Monoclinic Zn3CuSn3SiP8 from first principles

This crystal was modelled from ZnSnP2 (I-42d) by replacing 25% of the Sn by Si in an ordered pattern, then replacing 25% of the Zn by Cu in an ordered pattern.

Method
r2SCAN: meta-GGA DFT (VASP), gave the structure
HSE06: hybrid DFT (VASP), at the r2SCAN geometry
PBEsol: plane-wave DFT (VASP), relaxed for itself

Computing times, on virtual CPUs of a shared Intel Xeon server
Method | k-points | One run
r2SCAN (VASP) | 5×5×4 | not given
r2SCAN (GPAW) | 5×5×4 | 26 min on 8 CPUs
PBEsol (VASP) | 5×5×4 | not given
HSE06 (VASP) | 6×6×4 | not given
One run is the wall time to compute the 16-atom cell from scratch, at fixed geometry with those k-points, plus any analysis of its bands, orbitals and charges, which differs between methods. HSE06 (VASP) takes its exact exchange from every second k-point along each axis.

The formation energy's elemental references include orthorhombic P. HSE06 tends to make a metal's bands too wide and its moments too large, so a GGA is often nearer to measurement. The density of states is a broadened average over interpolated bands, and can be 20% or more from the value at the Fermi level itself.

Properties
Formation energy (eV/atom): r2SCAN gives −0.227, PBEsol gives −0.158
Volume per atom (Å³): r2SCAN gives 21.22, PBEsol gives 20.97
Density of states within 0.4 eV of E_F (states/eV per atom): r2SCAN gives 0.23, HSE06 gives 0.18, PBEsol gives 0.23

It has no band gap in r2SCAN, and the states at the Fermi level are mainly P p and Cu d. It has none in HSE06 either.

Stability
At 0 K, the machine-learned potential PET-MAD-S 1.6 finds no imaginary vibration in a supercell of 64 atoms. Its r2SCAN energy of mixing from Zn4Sn3SiP8 and Cu4Sn3SiP8 in the C2 structure is +7 meV/atom.

Structure
data_Zn3CuSn3SiP8
_symmetry_space_group_name_H-M 'C2'
_symmetry_Int_Tables_number 5
_cell_length_a 7.865
_cell_length_b 11.032
_cell_length_c 7.827
_cell_angle_alpha 90
_cell_angle_beta 90.07
_cell_angle_gamma 90
loop_
_atom_site_label
_atom_site_fract_x
_atom_site_fract_y
_atom_site_fract_z
P1 0.2471 0.3916 0.4889
P2 0.2395 0.3707 0.0123
P3 0.0146 0.1203 0.2719
P4 0.4905 0.1184 0.2606
Cu1 0 0.9961 0.5
Zn1 0 0.5006 0
Zn2 0.251 0.2501 0.2607
Si1 0 0.5005 0.5
Sn1 0 0.0004 0
Sn2 0.2459 0.25 0.7403